Relaxed structures: TaW2Mo8

In TaW2Mo8, every W atom was replaced by Cr, Ni or Nb. Each began in the structure of TaW2Mo8, and the atoms and the lattice relaxed within its symmetry.

TaW2Mo8 (C2/m), relaxed in PBEsol:
{"group": "C2/m", "cell": {"a": 12.963, "b": 4.448, "c": 6.857, "beta": 119.95}, "sites": [["Mo", "4i", 0.0451, 0.5, 0.7264], ["Mo", "4i", 0.0909, 0, 0.456], ["Mo", "4i", 0.138, 0.5, 0.1831], ["Mo", "4i", 0.1828, 0, 0.9076], ["Ta", "2a", 0, 0, 0], ["W", "4i", 0.2279, 0.5, 0.6366]]}

TaW2Mo8 (C2/m), relaxed in r2SCAN+rVV10:
{"group": "C2/m", "cell": {"a": 13.012, "b": 4.467, "c": 6.884, "beta": 119.96}, "sites": [["Mo", "4i", 0.045, 0.5, 0.7265], ["Mo", "4i", 0.091, 0, 0.4561], ["Mo", "4i", 0.1381, 0.5, 0.1833], ["Mo", "4i", 0.1829, 0, 0.9076], ["Ta", "2a", 0, 0, 0], ["W", "4i", 0.2281, 0.5, 0.6367]]}

TaW2Mo8 (C2/m), relaxed in HSE06:
{"group": "C2/m", "cell": {"a": 13.0, "b": 4.46, "c": 6.869, "beta": 119.97}, "sites": [["Mo", "4i", 0.0446, 0.5, 0.7265], ["Mo", "4i", 0.0909, 0, 0.4564], ["Mo", "4i", 0.1383, 0.5, 0.1832], ["Mo", "4i", 0.1832, 0, 0.9072], ["Ta", "2a", 0, 0, 0], ["W", "4i", 0.2284, 0.5, 0.637]]}

TaCr2Mo8 (C2/m), relaxed in PBEsol:
{"group": "C2/m", "cell": {"a": 12.771, "b": 4.369, "c": 6.753, "beta": 120.04}, "sites": [["Cr", "4i", 0.2286, 0.5, 0.634], ["Mo", "4i", 0.0453, 0.5, 0.7242], ["Mo", "4i", 0.0952, 0, 0.4585], ["Mo", "4i", 0.1413, 0.5, 0.1908], ["Mo", "4i", 0.1833, 0, 0.9078], ["Ta", "2a", 0, 0, 0]]}

TaCr2Mo8 (C2/m), relaxed in r2SCAN+rVV10:
{"group": "C2/m", "cell": {"a": 12.831, "b": 4.388, "c": 6.779, "beta": 120.07}, "sites": [["Cr", "4i", 0.2287, 0.5, 0.6341], ["Mo", "4i", 0.0454, 0.5, 0.7243], ["Mo", "4i", 0.0955, 0, 0.4585], ["Mo", "4i", 0.1415, 0.5, 0.1912], ["Mo", "4i", 0.1833, 0, 0.9079], ["Ta", "2a", 0, 0, 0]]}

TaCr2Mo8 (C2/m), relaxed in HSE06:
{"group": "C2/m", "cell": {"a": 12.826, "b": 4.38, "c": 6.757, "beta": 120.11}, "sites": [["Cr", "4i", 0.2287, 0.5, 0.6337], ["Mo", "4i", 0.0457, 0.5, 0.7241], ["Mo", "4i", 0.0964, 0, 0.4591], ["Mo", "4i", 0.1424, 0.5, 0.1927], ["Mo", "4i", 0.1834, 0, 0.908], ["Ta", "2a", 0, 0, 0]]}

TaNi2Mo8 (C2/m), relaxed in PBEsol:
{"group": "C2/m", "cell": {"a": 12.75, "b": 4.384, "c": 6.827, "beta": 122.01}, "sites": [["Mo", "4i", 0.0381, 0.5, 0.7177], ["Mo", "4i", 0.1001, 0, 0.453], ["Mo", "4i", 0.1421, 0.5, 0.1916], ["Mo", "4i", 0.1804, 0, 0.8929], ["Ni", "4i", 0.2261, 0.5, 0.6612], ["Ta", "2a", 0, 0, 0]]}

TaNi2Mo8 (C2/m), relaxed in r2SCAN+rVV10:
{"group": "C2/m", "cell": {"a": 12.791, "b": 4.398, "c": 6.852, "beta": 121.95}, "sites": [["Mo", "4i", 0.0381, 0.5, 0.7177], ["Mo", "4i", 0.1002, 0, 0.4541], ["Mo", "4i", 0.142, 0.5, 0.1914], ["Mo", "4i", 0.1809, 0, 0.8932], ["Ni", "4i", 0.2271, 0.5, 0.6613], ["Ta", "2a", 0, 0, 0]]}

TaNi2Mo8 (C2/m), relaxed in HSE06:
{"group": "C2/m", "cell": {"a": 12.778, "b": 4.393, "c": 6.832, "beta": 121.81}, "sites": [["Mo", "4i", 0.0387, 0.5, 0.7179], ["Mo", "4i", 0.0999, 0, 0.4557], ["Mo", "4i", 0.1419, 0.5, 0.1912], ["Mo", "4i", 0.1819, 0, 0.8935], ["Ni", "4i", 0.2293, 0.5, 0.6579], ["Ta", "2a", 0, 0, 0]]}

TaNb2Mo8 (C2/m), relaxed in r2SCAN:
{"group": "C2/m", "cell": {"a": 13.161, "b": 4.501, "c": 6.96, "beta": 120.16}, "sites": [["Mo", "4i", 0.0437, 0.5, 0.7289], ["Mo", "4i", 0.0881, 0, 0.457], ["Mo", "4i", 0.1364, 0.5, 0.1796], ["Mo", "4i", 0.183, 0, 0.9061], ["Nb", "4i", 0.2283, 0.5, 0.6377], ["Ta", "2a", 0, 0, 0]]}

TaNb2Mo8 (C2/m), relaxed in PBEsol:
{"group": "C2/m", "cell": {"a": 13.059, "b": 4.472, "c": 6.908, "beta": 120.13}, "sites": [["Mo", "4i", 0.044, 0.5, 0.7287], ["Mo", "4i", 0.0884, 0, 0.4569], ["Mo", "4i", 0.1365, 0.5, 0.18], ["Mo", "4i", 0.1829, 0, 0.9066], ["Nb", "4i", 0.2279, 0.5, 0.6374], ["Ta", "2a", 0, 0, 0]]}

TaNb2Mo8 (C2/m), relaxed in r2SCAN+rVV10:
{"group": "C2/m", "cell": {"a": 13.129, "b": 4.49, "c": 6.942, "beta": 120.15}, "sites": [["Mo", "4i", 0.0438, 0.5, 0.7289], ["Mo", "4i", 0.0881, 0, 0.457], ["Mo", "4i", 0.1364, 0.5, 0.1796], ["Mo", "4i", 0.183, 0, 0.9062], ["Nb", "4i", 0.2282, 0.5, 0.6376], ["Ta", "2a", 0, 0, 0]]}

TaNb2Mo8 (C2/m), relaxed in HSE06:
{"group": "C2/m", "cell": {"a": 13.111, "b": 4.476, "c": 6.939, "beta": 120.22}, "sites": [["Mo", "4i", 0.0433, 0.5, 0.729], ["Mo", "4i", 0.0877, 0, 0.4574], ["Mo", "4i", 0.1366, 0.5, 0.1794], ["Mo", "4i", 0.1834, 0, 0.9054], ["Nb", "4i", 0.2286, 0.5, 0.6377], ["Ta", "2a", 0, 0, 0]]}

TaCr2Mo8 (C2/m), held on the lattice of TaW2Mo8, relaxed in r2SCAN:
{"group": "C2/m", "cell": {"a": 13.043, "b": 4.478, "c": 6.9, "beta": 119.96}, "sites": [["Cr", "4i", 0.229, 0.5, 0.6337], ["Mo", "4i", 0.045, 0.5, 0.724], ["Mo", "4i", 0.0954, 0, 0.4584], ["Mo", "4i", 0.1414, 0.5, 0.1909], ["Mo", "4i", 0.1833, 0, 0.9071], ["Ta", "2a", 0, 0, 0]]}

TaCr2Mo8 (C2/m), held on the lattice of TaW2Mo8, relaxed in PBEsol:
{"group": "C2/m", "cell": {"a": 12.963, "b": 4.448, "c": 6.857, "beta": 119.95}, "sites": [["Cr", "4i", 0.2288, 0.5, 0.6336], ["Mo", "4i", 0.045, 0.5, 0.724], ["Mo", "4i", 0.0949, 0, 0.4583], ["Mo", "4i", 0.1412, 0.5, 0.1904], ["Mo", "4i", 0.1833, 0, 0.9071], ["Ta", "2a", 0, 0, 0]]}

TaCr2Mo8 (C2/m), held on the lattice of TaW2Mo8, relaxed in r2SCAN+rVV10:
{"group": "C2/m", "cell": {"a": 13.012, "b": 4.467, "c": 6.884, "beta": 119.96}, "sites": [["Cr", "4i", 0.2289, 0.5, 0.6338], ["Mo", "4i", 0.0451, 0.5, 0.7241], ["Mo", "4i", 0.0954, 0, 0.4584], ["Mo", "4i", 0.1414, 0.5, 0.1909], ["Mo", "4i", 0.1833, 0, 0.9072], ["Ta", "2a", 0, 0, 0]]}

TaCr2Mo8 (C2/m), held on the lattice of TaW2Mo8, relaxed in HSE06:
{"group": "C2/m", "cell": {"a": 12.999, "b": 4.46, "c": 6.869, "beta": 119.96}, "sites": [["Cr", "4i", 0.2289, 0.5, 0.6334], ["Mo", "4i", 0.0455, 0.5, 0.7238], ["Mo", "4i", 0.0964, 0, 0.4591], ["Mo", "4i", 0.1424, 0.5, 0.1927], ["Mo", "4i", 0.1834, 0, 0.9072], ["Ta", "2a", 0, 0, 0]]}
